WMoSTe3 (P21/m)

The starting structure is that of MoTe2 (P6_3/mmc), with 1/4 of the Te replaced by S and 1/2 of the Mo replaced by W in one ordered arrangement.

Method
VASP relaxed the cell in r2SCAN+rVV10, with PBE PAW potentials (S, Mo_sv, Te, W_sv), a 450 eV cutoff, Gaussian smearing of 0.02 eV. That geometry also served for the hybrid HSE06 (VASP). A copy was also relaxed with rev-vdW-DF2 (VASP).

Computing times, on virtual CPUs of a shared Intel Xeon server
Method | k-points | One run
r2SCAN+rVV10 (VASP) | 4×7×2 | not given
rev-vdW-DF2 (VASP) | 4×7×2 | not given
GLLB-SC (GPAW) | 4×7×2 | 1.7 min on 6 CPUs
TPSS (VASP) | 4×7×2 | not given
mTASK (VASP) | 4×7×2 | not given
HSE06 (VASP) | 3×4×1 | not given
HSEsol (VASP) | 3×4×1 | not given
PBEsol+DMFT (w2dynamics) | 10×6×2 | not given
One run is the wall time to compute the 12-atom cell from scratch, at fixed geometry with those k-points, plus any analysis of its bands, orbitals and charges, which differs between methods. DMFT's k-points and times are for primitive cells, which can have fewer atoms, and one run covers its bands and all the iterations of its loop.

Spin-orbit coupling is left out of the properties listed below, though the crystal holds Te and W. The formation energy's elemental references include the S8 molecule. Optical values are for the mean permittivity over polarisations, from direct transitions, broadened by 0.1 eV or more, and lack excitons, local fields and phonons. They have a k-mesh of their own (6×10×4), which can leave them a few per cent off. For HSE06 they come from the transitions of r2SCAN+rVV10, all moved by the difference between the direct gaps, which can jump by a few tenths of an eV where that gap changes its k-point or its bands. The onset of absorption is not the band gap. In tests on known crystals, it was typically 23% too low in PBEsol and 8% too low in r2SCAN, but 9% too high with the hybrid HSE06.

Structure
data_WMoSTe3
_symmetry_space_group_name_H-M 'P21/m'
_symmetry_Int_Tables_number 11
_cell_length_a 5.959
_cell_length_b 3.451
_cell_length_c 14.069
_cell_angle_alpha 90
_cell_angle_beta 91.99
_cell_angle_gamma 90
loop_
_atom_site_label
_atom_site_fract_x
_atom_site_fract_y
_atom_site_fract_z
S1 0.3868 0.25 0.6391
Mo1 0.4505 0.25 0.2574
Te1 0.1196 0.25 0.3886
Te2 0.0957 0.25 0.1312
Te3 0.5931 0.75 0.1226
W1 0.0735 0.25 0.7405

Properties
Property | Method and value
Band gap (eV) | r2SCAN+rVV10 gives 0.75, HSE06 gives 1.11, rev-vdW-DF2 gives 0.58
Formation energy (eV/atom) | r2SCAN+rVV10 gives −0.364, rev-vdW-DF2 gives −0.335
Volume per atom (Å³) | r2SCAN+rVV10 gives 24.10, rev-vdW-DF2 gives 23.75
Onset of strong absorption (10 per μm), in eV | r2SCAN+rVV10 gives 1.45, HSE06 gives 1.69, rev-vdW-DF2 gives 1.37

In r2SCAN+rVV10 the gap is indirect; the conduction edge is mainly W d and Mo d. Dynamical mean-field theory (PBEsol+DMFT in w2dynamics; U = 3.2 eV and J = 0.53 eV on Mo d; a static U of 3 eV on S p and 2 eV on Te p) describes the paramagnet at 600 K. Such results depend on U and J, and a gap is typically 0.6 eV off. The paramagnet is an insulator, whose states are 41% Mo d just below the gap and 45% just above. It has a gap of about 0.7 eV and no large unscreened d moment.